Relaxed structures: InGa2P3

Films of InGa2P3 were cut with (010) or (100) faces. Each has the bulk's composition, and bare surfaces. Indices refer to the conventional cell of the ordered crystal (Imm2). On the cubic axes of the simpler crystal in which Ga and In aren't told apart, (010) is of the type {110} and (100) is of the type {110}. The in-plane lattice was held at the bulk's, and all atoms relaxed.

The (100) surface of InGa2P3 (Imm2), 7.9 Å film, relaxed in PBEsol (VASP):
24
Lattice="11.8307 0 0 0 5.5924 0 0 0 18.9078" pbc="T T F"
P 0 4.037 6.216
P 3.793 4.288 6.302
P 8.038 4.288 6.302
In 5.915 3.073 6.891
Ga 1.954 3.049 6.987
Ga 9.877 3.049 6.987
In 0 5.448 8.344
Ga 3.917 5.458 8.349
Ga 7.914 5.458 8.349
P 5.915 1.125 8.466
P 2.064 1.334 8.549
P 9.766 1.334 8.549
P 0 3.921 10.442
P 3.851 4.131 10.359
P 7.98 4.131 10.359
Ga 1.998 2.662 10.559
In 5.915 2.652 10.564
Ga 9.832 2.662 10.559
Ga 3.962 0.253 11.921
Ga 7.869 0.253 11.921
In 0 0.277 12.016
P 2.123 1.491 12.606
P 9.708 1.491 12.606
P 5.915 1.241 12.692
